Monoclinic Pb3CdBi from first principles

Pb3CdBi was modelled from In3SnBi (P21/m) by replacing Sn by Cd, then replacing In by Pb.

How was it computed?
The geometry is from PBEsol (our DFT code, 420 eV cutoff) under symmetry constraints. Values from the hybrid HSE06 (our DFT code) and the machine-learned potential SevenNet-l3i5 follow a separate relaxation.

Computing times, on virtual CPUs of a shared AMD EPYC server
Method | k-points | One run
PBEsol (our DFT code) | 7×6×3 | 63 s on 1 CPU
r2SCAN (GPAW) | 7×6×3 | not given
HSE06 (our DFT code) | 7×6×3 | 60 s on 8 CPUs
SevenNet-l3i5 | n/a | under 1 s on 1 CPU
One run is the wall time to compute the 10-atom cell from scratch, at fixed geometry with those k-points, plus any analysis of its bands, orbitals and charges, which differs between methods.

The cell's proportions changed by 22% as it relaxed. PBEsol: This metal's phonons change too much with the k-mesh or smearing to give. HSE06 tends to make a metal's bands too wide and its moments too large, so a GGA is often nearer to measurement. The density of states is a broadened average over interpolated bands, and can be 20% or more from the value at the Fermi level itself.

Where are the atoms?
The crystal is monoclinic (P21/m). Its primitive cell in POSCAR format:
Pb3CdBi
1.0
4.9018 0 -0.1286
0 4.6633 0
-2.6603 0 12.7152
Pb Cd Bi
6 2 2
Direct
0.9953 0.25 0.1109
0.0047 0.75 0.8891
0.6815 0.25 0.3192
0.3185 0.75 0.6808
0.8191 0.25 0.6775
0.1809 0.75 0.3225
0.2503 0.25 0.5003
0.7497 0.75 0.4997
0.5212 0.25 0.8885
0.4788 0.75 0.1115

What does the calculation predict?
Property | Method and value
Formation energy (eV/atom) | PBEsol gives 0.032, HSE06 gives 0.037, SevenNet-l3i5 gives 0.017
Volume per atom (Å³) | PBEsol gives 28.91, HSE06 gives 30.26, SevenNet-l3i5 gives 31.02
Bulk modulus (GPa) | HSE06 gives 30, SevenNet-l3i5 gives 31
Density of states at E_F (states/eV per atom) | PBEsol gives 0.47, HSE06 gives 0.40

It has no band gap in PBEsol, and the states at the Fermi level are mainly Pb p and Bi p. It has none in HSE06 either. Local-orbital LDA in the program SIESTA has no result, as its relaxation didn't settle in 14 steps. Local-orbital PBEsol in the program CP2K has no result, as its relaxation didn't settle in 14 steps.

What is known of its stability?
At 0 K, PBEsol finds a vibration that is very soft or unstable. In PBEsol it is unstable against its elements.